Computed properties of Fe3AlSi (Pm-3m)

This crystal was built from Fe3AlC (Pm-3m) by replacing C by B, then replacing B by Si.

How was it computed?
Quantum ESPRESSO relaxed the cell in PBEsol, with GBRV 1.5 ultrasoft PBEsol pseudopotentials, cutoffs of 40 Ry for the orbitals and 320 Ry for the density, and Gaussian smearing of 0.1 eV. That geometry also served for all-electron LDA (FLEUR). A copy was also relaxed with the machine-learned potential PET-OMat-S and LAK (VASP).

Computing times, on virtual CPUs of a shared server
Method | k-points | One run
PBEsol (Quantum ESPRESSO) | 10×10×10 | 1.7 min on 2 CPUs
LDA (FLEUR) | 10×10×10 | not given
LAK (VASP) | 10×10×10 | not given
PET-OMat-S | n/a | under 1 s on 1 CPU
One run is the wall time to compute the 5-atom cell from scratch, at fixed geometry with those k-points, plus any analysis of its bands, orbitals and charges, which differs between methods.

A machine-learned potential finds that this structure, once disturbed, distorts and gains at least 644 meV per atom. The density of states is a broadened average over interpolated bands, and can be 20% or more from the value at the Fermi level itself. The orbitals' densities at the program's own Fermi level add up to more than the PBEsol density of states. Two such values in three are over 10% too low, and some by half. Bulk Fe3AlSi was computed with parallel spins. At its relaxed geometry under PBEsol, the lower of two antiparallel starts ends about 45 meV per magnetic atom higher, and no other order was tried.

Where are the atoms?
The crystal is cubic, Pm-3m (No. 221), with a = 4.124 Å. Its sites are Si 1b (1/2, 1/2, 1/2); Al 1a (0, 0, 0); Fe 3c (0, 1/2, 1/2).

What does the calculation predict?
Property | Method and value
Formation energy (eV/atom) | PBEsol gives 0.488, PET-OMat-S gives 0.466
Spin moment per atom (μB) | PBEsol gives 0.98, LAK gives 1.30, LDA gives 0.80
Volume per atom (Å³) | PBEsol gives 14.03, PET-OMat-S gives 14.35
Density of states at E_F (states/eV per atom) | PBEsol gives 0.62, LAK gives 0.67, LDA gives 0.99
Highest phonon at Γ (cm⁻¹) | PET-OMat-S gives 623

It has no band gap in PBEsol, and the states at the Fermi level are mainly Fe d.

What is known of its stability?
At 0 K, PBEsol finds almost no stiffness against one strain. In PBEsol it is unstable against its elements.